Relaxed structures: FeGaAl

One point defect at a time was put into FeGaAl: Fe vacancy; Al-on-Fe antisite; Fe-on-Ga antisite. The perfect cell has 27 atoms. Its lattice was held, and the atoms relaxed.

FeGaAl (I4mm), relaxed in r2SCAN:
{"group": "I4mm", "cell": {"a": 3.014, "c": 8.263}, "sites": [["Al", "2a", 0, 0, 0.6541], ["Fe", "2a", 0, 0, 0.9995], ["Ga", "2a", 0, 0, 0.3411]]}

A neutral Fe vacancy in FeGaAl (I4mm), 27-atom cell, relaxed in r2SCAN:
{"group": "I4mm", "cell": {"a": 9.041, "c": 8.263}, "sites": [["Al", "2a", 0, 0, 0.6455], ["Al", "8c", 0.1598, 0.1598, 0.1474], ["Al", "8d", 0, 0.334, 0.6573], ["Fe", "8c", 0.1674, 0.1674, 0.5032], ["Fe", "8d", 0, 0.3359, 0.9989], ["Ga", "2a", 0, 0, 0.3457], ["Ga", "8c", 0.1692, 0.1692, 0.8417], ["Ga", "8d", 0, 0.3312, 0.342]]}

A neutral Fe vacancy in FeGaAl (I4mm), 27-atom cell, relaxed in PBEsol:
{"group": "I4mm", "cell": {"a": 9.043, "c": 8.247}, "sites": [["Al", "2a", 0, 0, 0.6466], ["Al", "8c", 0.1597, 0.1597, 0.1472], ["Al", "8d", 0, 0.3343, 0.6577], ["Fe", "8c", 0.1675, 0.1675, 0.5032], ["Fe", "8d", 0, 0.336, 0.998], ["Ga", "2a", 0, 0, 0.3466], ["Ga", "8c", 0.1689, 0.1689, 0.8415], ["Ga", "8d", 0, 0.3307, 0.3424]]}

A neutral Fe vacancy in FeGaAl (I4mm), 27-atom cell, relaxed in r2SCAN+rVV10:
{"group": "I4mm", "cell": {"a": 9.02, "c": 8.241}, "sites": [["Al", "2a", 0, 0, 0.6458], ["Al", "8c", 0.1599, 0.1599, 0.1478], ["Al", "8d", 0, 0.3338, 0.6573], ["Fe", "8c", 0.1674, 0.1674, 0.5027], ["Fe", "8d", 0, 0.3359, 0.9989], ["Ga", "2a", 0, 0, 0.3457], ["Ga", "8c", 0.1687, 0.1687, 0.842], ["Ga", "8d", 0, 0.3314, 0.3418]]}

A neutral Al-on-Fe antisite in FeGaAl (I4mm), 27-atom cell, spin-polarized, relaxed in r2SCAN (doubtful):
{"group": "I4mm", "cell": {"a": 9.041, "c": 8.263}, "sites": [["Al", "2a", 0, 0, 0.6477], ["Al", "2a", 0, 0, 0.9936], ["Al", "8c", 0.1707, 0.1707, 0.1593], ["Al", "8d", 0, 0.3343, 0.6533], ["Fe", "8c", 0.1687, 0.1687, 0.4988], ["Fe", "8d", 0, 0.3271, 0.9999], ["Ga", "2a", 0, 0, 0.3485], ["Ga", "8c", 0.1715, 0.1715, 0.8365], ["Ga", "8d", 0, 0.3344, 0.343]]}

A neutral Al-on-Fe antisite in FeGaAl (I4mm), 27-atom cell, spin-polarized, relaxed in PBEsol (doubtful):
{"group": "I4mm", "cell": {"a": 9.043, "c": 8.247}, "sites": [["Al", "2a", 0, 0, 0.649], ["Al", "2a", 0, 0, 0.9944], ["Al", "8c", 0.1719, 0.1719, 0.1581], ["Al", "8d", 0, 0.3335, 0.6533], ["Fe", "8c", 0.1671, 0.1671, 0.4982], ["Fe", "8d", 0, 0.3296, 0.0002], ["Ga", "2a", 0, 0, 0.346], ["Ga", "8c", 0.1718, 0.1718, 0.8385], ["Ga", "8d", 0, 0.3347, 0.3425]]}

A neutral Al-on-Fe antisite in FeGaAl (I4mm), 27-atom cell, spin-polarized, relaxed in r2SCAN+rVV10 (doubtful):
{"group": "I4mm", "cell": {"a": 9.02, "c": 8.241}, "sites": [["Al", "2a", 0, 0, 0.6481], ["Al", "2a", 0, 0, 0.993], ["Al", "8c", 0.1705, 0.1705, 0.1592], ["Al", "8d", 0, 0.3343, 0.6535], ["Fe", "8c", 0.1687, 0.1687, 0.4988], ["Fe", "8d", 0, 0.3275, 0.9999], ["Ga", "2a", 0, 0, 0.3484], ["Ga", "8c", 0.1715, 0.1715, 0.8364], ["Ga", "8d", 0, 0.3343, 0.3429]]}

A neutral Fe-on-Ga antisite in FeGaAl (I4mm), 27-atom cell, spin-polarized, relaxed in r2SCAN:
{"group": "I4mm", "cell": {"a": 9.041, "c": 8.263}, "sites": [["Al", "2a", 0, 0, 0.325], ["Al", "8c", 0.162, 0.162, 0.8171], ["Al", "8d", 0, 0.3393, 0.3253], ["Fe", "2a", 0, 0, 0.0116], ["Fe", "2a", 0, 0, 0.6536], ["Fe", "8c", 0.1643, 0.1643, 0.1711], ["Fe", "8d", 0, 0.3375, 0.6602], ["Ga", "8c", 0.1699, 0.1699, 0.5066], ["Ga", "8d", 0, 0.3269, 0.0102]]}

A neutral Fe-on-Ga antisite in FeGaAl (I4mm), 27-atom cell, spin-polarized, relaxed in PBEsol (doubtful):
{"group": "I4mm", "cell": {"a": 9.043, "c": 8.247}, "sites": [["Al", "2a", 0, 0, 0.3225], ["Al", "8c", 0.1592, 0.1592, 0.8172], ["Al", "8d", 0, 0.3397, 0.3245], ["Fe", "2a", 0, 0, 0.0157], ["Fe", "2a", 0, 0, 0.6499], ["Fe", "8c", 0.1676, 0.1676, 0.1731], ["Fe", "8d", 0, 0.334, 0.6611], ["Ga", "8c", 0.1698, 0.1698, 0.5031], ["Ga", "8d", 0, 0.3262, 0.0119]]}

A neutral Fe-on-Ga antisite in FeGaAl (I4mm), 27-atom cell, spin-polarized, relaxed in r2SCAN+rVV10:
{"group": "I4mm", "cell": {"a": 9.02, "c": 8.241}, "sites": [["Al", "2a", 0, 0, 0.3247], ["Al", "8c", 0.1622, 0.1622, 0.8176], ["Al", "8d", 0, 0.3394, 0.3254], ["Fe", "2a", 0, 0, 0.0112], ["Fe", "2a", 0, 0, 0.6536], ["Fe", "8c", 0.1646, 0.1646, 0.1708], ["Fe", "8d", 0, 0.3367, 0.6603], ["Ga", "8c", 0.1699, 0.1699, 0.5064], ["Ga", "8d", 0, 0.3274, 0.0102]]}
